Orthorhombic ScNaSnS4 from first principles

ScNaSnS4 was built from ScAgSnS4 (Imma) by replacing Ag by Na.

Method
HSE06: hybrid DFT (our DFT code), gave the structure
r2SCAN: meta-GGA DFT (our DFT code), relaxed for itself
PET-OMat-S: machine-learned potential, relaxed for itself

Computing times, on virtual CPUs of a shared AMD EPYC server
Method | k-points | One run
HSE06 (our DFT code) | 5×5×5 | 50 s on 6 CPUs
r2SCAN (our DFT code) | 5×5×5 | 98 s on 1 CPU
r2SCAN+D3(BJ)-ATM (our DFT code) | 5×5×5 | 62 s on 1 CPU
TM (VASP) | 5×5×5 | not given
HISS (our DFT code) | 2×2×2 | 61 s on 1 CPU
PET-OMat-S | n/a | under 1 s on 1 CPU
One run is the wall time to compute the 14-atom cell from scratch, at fixed geometry with those k-points, plus any analysis of its bands, orbitals and charges, which differs between methods. Semilocal runs correct the energies, forces and stresses of HISS (our DFT code) for a coarse k-mesh, and a single run's time leaves them out.

The formation energy's elemental references include the S8 molecule.

Properties
Property | Method and value
Band gap (eV) | HSE06 gives 1.47, r2SCAN gives 0.87
Formation energy (eV/atom) | HSE06 gives −1.242, r2SCAN gives −1.315, PET-OMat-S gives −1.100
Volume per atom (Å³) | HSE06 gives 23.38, r2SCAN gives 23.45, PET-OMat-S gives 24.00
Bulk modulus (GPa) | PET-OMat-S gives 50
Harmonic-mean electron mass (m_e) | r2SCAN gives 0.263
Harmonic-mean hole mass (m_e) | r2SCAN gives 1.07

In HSE06 the gap is nearly direct. The hybrid HISS in our DFT code disagrees on the band gap, giving 1.99 eV. PBEsol in our DFT code disagrees on the band gap, giving 0.42 eV.

Stability
At 0 K, PBEsol in our DFT code finds no imaginary vibration at the zone centre.

Structure
data_ScNaSnS4
_symmetry_space_group_name_H-M 'Imma'
_symmetry_Int_Tables_number 74
_cell_length_a 7.696
_cell_length_b 7.741
_cell_length_c 10.991
_cell_angle_alpha 90
_cell_angle_beta 90
_cell_angle_gamma 90
loop_
_atom_site_label
_atom_site_fract_x
_atom_site_fract_y
_atom_site_fract_z
S1 0.2242 0.25 0.5188
S2 0 0.0265 0.7398
Sc1 0 0 0.5
Na1 0 0.25 0.1181
Sn1 0.25 0.25 0.75